Cubic KLiMoCl6 from first principles

KLiMoCl6 was derived from KNaWCl6 (F-43m; itself made from K2MoCl6 by substitution) by replacing Na by Li, then replacing W by Mo.

Structure relaxed by PBEsol in the program VASP. Relaxed separately: the machine-learned potential SevenNet-l3i5.

Computing times, on virtual CPUs of a shared server
Method | k-points | One run
PBEsol (VASP) | 6×6×6 | 3.8 min on 2 CPUs
SevenNet-l3i5 | n/a | under 1 s on 1 CPU
One run is the wall time to compute the 9-atom cell from scratch, at fixed geometry with those k-points, plus any analysis of its bands, orbitals and charges, which differs between methods.

A machine-learned potential finds that this structure, once disturbed, distorts and gains at least 89 meV per atom. The density of states is a broadened average over interpolated bands, and can be 20% or more from the value at the Fermi level itself. PBEsol often misses the gap of magnetic compounds like this one. The spins were started parallel, and another order may lie lower.

The crystal is cubic (F-43m). Its primitive cell in JSON:
{"lattice_angstrom": [[0.0, 4.7879, 4.7879], [4.7879, 0.0, 4.7879], [4.7879, 4.7879, 0.0]], "species": ["Li", "Cl", "Cl", "Cl", "Cl", "Cl", "Cl", "K", "Mo"], "fractional": [[0.75, 0.75, 0.75], [0.7537, 0.7537, 0.2463], [0.7537, 0.2463, 0.7537], [0.2463, 0.7537, 0.2463], [0.2463, 0.2463, 0.7537], [0.2463, 0.7537, 0.7537], [0.7537, 0.2463, 0.2463], [0.25, 0.25, 0.25], [0.0, 0.0, 0.0]]}

Property | Method and value
Formation energy (eV/atom) | PBEsol gives −1.285, SevenNet-l3i5 gives −1.277
Spin moment per atom (μB) | PBEsol gives 0.22
Volume per atom (Å³) | PBEsol gives 24.39, SevenNet-l3i5 gives 26.10
Density of states at E_F (states/eV per atom) | PBEsol gives 0.50

It has no band gap in PBEsol, and the states at the Fermi level are mainly Mo d and Cl p.

At 0 K, SevenNet-l3i5 finds it unstable, with imaginary vibration at the zone centre (down to 201i cm⁻¹).